Relaxed structures: Pd4CuAl3

One point defect at a time was put into Pd4CuAl3: Al vacancy (14-fold site); Pd-on-Al antisite (14-fold site); Pd vacancy (8-fold site). The perfect cell has 32 atoms. Its lattice was held, and the atoms relaxed.

Pd4CuAl3 (P4/mmm), relaxed in PBEsol:
{"group": "P4/mmm", "cell": {"a": 3.018, "c": 12.078}, "sites": [["Al", "1d", 0.5, 0.5, 0.5], ["Al", "2h", 0.5, 0.5, 0.2427], ["Cu", "1c", 0.5, 0.5, 0], ["Pd", "2g", 0, 0, 0.1249], ["Pd", "2g", 0, 0, 0.3724]]}

A neutral Al vacancy (14-fold site) in Pd4CuAl3 (P4/mmm), 32-atom cell, relaxed in r2SCAN:
{"group": "I4mm", "cell": {"a": 6.05, "c": 24.311}, "sites": [["Al", "2a", 0, 0, 0.1286], ["Al", "2a", 0, 0, 0.4988], ["Al", "2a", 0, 0, 0.6276], ["Al", "2a", 0, 0, 0.8695], ["Al", "2a", 0, 0, 0.9974], ["Al", "4b", 0, 0.5, 0.1282], ["Al", "4b", 0, 0.5, 0.3715], ["Al", "4b", 0, 0.5, 0.4992], ["Cu", "2a", 0, 0, 0.2499], ["Cu", "2a", 0, 0, 0.7535], ["Cu", "4b", 0, 0.5, 0.2513], ["Pd", "8c", 0.244, 0.244, 0.3145], ["Pd", "8c", 0.2484, 0.2484, 0.6876], ["Pd", "8c", 0.2491, 0.2491, 0.0626], ["Pd", "8c", 0.2499, 0.2499, 0.9361]]}

A neutral Al vacancy (14-fold site) in Pd4CuAl3 (P4/mmm), 32-atom cell, relaxed in PBEsol:
{"group": "I4mm", "cell": {"a": 6.036, "c": 24.156}, "sites": [["Al", "2a", 0, 0, 0.1292], ["Al", "2a", 0, 0, 0.4984], ["Al", "2a", 0, 0, 0.6279], ["Al", "2a", 0, 0, 0.8688], ["Al", "2a", 0, 0, 0.9974], ["Al", "4b", 0, 0.5, 0.1286], ["Al", "4b", 0, 0.5, 0.3712], ["Al", "4b", 0, 0.5, 0.4991], ["Cu", "2a", 0, 0, 0.2497], ["Cu", "2a", 0, 0, 0.7538], ["Cu", "4b", 0, 0.5, 0.2514], ["Pd", "8c", 0.2432, 0.2432, 0.3141], ["Pd", "8c", 0.248, 0.248, 0.6881], ["Pd", "8c", 0.2491, 0.2491, 0.0628], ["Pd", "8c", 0.2499, 0.2499, 0.9358]]}

A neutral Pd-on-Al antisite (14-fold site) in Pd4CuAl3 (P4/mmm), 32-atom cell, relaxed in r2SCAN:
{"group": "I4mm", "cell": {"a": 6.05, "c": 24.311}, "sites": [["Al", "2a", 0, 0, 0.0017], ["Al", "2a", 0, 0, 0.1266], ["Al", "2a", 0, 0, 0.4965], ["Al", "2a", 0, 0, 0.6296], ["Al", "2a", 0, 0, 0.8719], ["Al", "4b", 0, 0.5, 0.0006], ["Al", "4b", 0, 0.5, 0.1284], ["Al", "4b", 0, 0.5, 0.3711], ["Cu", "2a", 0, 0, 0.2529], ["Cu", "2a", 0, 0, 0.7467], ["Cu", "4b", 0, 0.5, 0.2493], ["Pd", "2a", 0, 0, 0.374], ["Pd", "8c", 0.2417, 0.2417, 0.8108], ["Pd", "8c", 0.2418, 0.2418, 0.9391], ["Pd", "8c", 0.2467, 0.2467, 0.1866], ["Pd", "8c", 0.2473, 0.2473, 0.5638]]}

A neutral Pd-on-Al antisite (14-fold site) in Pd4CuAl3 (P4/mmm), 32-atom cell, relaxed in PBEsol:
{"group": "I4mm", "cell": {"a": 6.036, "c": 24.156}, "sites": [["Al", "2a", 0, 0, 0.0019], ["Al", "2a", 0, 0, 0.1268], ["Al", "2a", 0, 0, 0.4958], ["Al", "2a", 0, 0, 0.6301], ["Al", "2a", 0, 0, 0.8714], ["Al", "4b", 0, 0.5, 0.0006], ["Al", "4b", 0, 0.5, 0.1288], ["Al", "4b", 0, 0.5, 0.3708], ["Cu", "2a", 0, 0, 0.2531], ["Cu", "2a", 0, 0, 0.7467], ["Cu", "4b", 0, 0.5, 0.2493], ["Pd", "2a", 0, 0, 0.3739], ["Pd", "8c", 0.2415, 0.2415, 0.9388], ["Pd", "8c", 0.2421, 0.2421, 0.8106], ["Pd", "8c", 0.2463, 0.2463, 0.187], ["Pd", "8c", 0.2469, 0.2469, 0.5639]]}

A neutral Pd vacancy (8-fold site) in Pd4CuAl3 (P4/mmm), 32-atom cell, relaxed in r2SCAN:
{"group": "I4mm", "cell": {"a": 6.05, "c": 24.311}, "sites": [["Al", "8c", 0.2466, 0.2466, 0.1195], ["Al", "8c", 0.2475, 0.2475, 0.3788], ["Al", "8c", 0.2497, 0.2497, 0.2492], ["Cu", "8c", 0.2333, 0.2333, 0.0033], ["Pd", "2a", 0, 0, 0.1836], ["Pd", "2a", 0, 0, 0.3132], ["Pd", "2a", 0, 0, 0.4404], ["Pd", "2a", 0, 0, 0.5609], ["Pd", "2a", 0, 0, 0.6858], ["Pd", "2a", 0, 0, 0.8127], ["Pd", "2a", 0, 0, 0.9342], ["Pd", "4b", 0, 0.5, 0.0632], ["Pd", "4b", 0, 0.5, 0.1857], ["Pd", "4b", 0, 0.5, 0.3135], ["Pd", "4b", 0, 0.5, 0.4391]]}

A neutral Pd vacancy (8-fold site) in Pd4CuAl3 (P4/mmm), 32-atom cell, relaxed in PBEsol:
{"group": "I4mm", "cell": {"a": 6.036, "c": 24.156}, "sites": [["Al", "8c", 0.2455, 0.2455, 0.1189], ["Al", "8c", 0.2471, 0.2471, 0.3793], ["Al", "8c", 0.2498, 0.2498, 0.7492], ["Cu", "8c", 0.2317, 0.2317, 0.0035], ["Pd", "2a", 0, 0, 0.1842], ["Pd", "2a", 0, 0, 0.3134], ["Pd", "2a", 0, 0, 0.4413], ["Pd", "2a", 0, 0, 0.5604], ["Pd", "2a", 0, 0, 0.6851], ["Pd", "2a", 0, 0, 0.8129], ["Pd", "2a", 0, 0, 0.934], ["Pd", "4b", 0, 0.5, 0.0628], ["Pd", "4b", 0, 0.5, 0.1852], ["Pd", "4b", 0, 0.5, 0.3137], ["Pd", "4b", 0, 0.5, 0.4397]]}
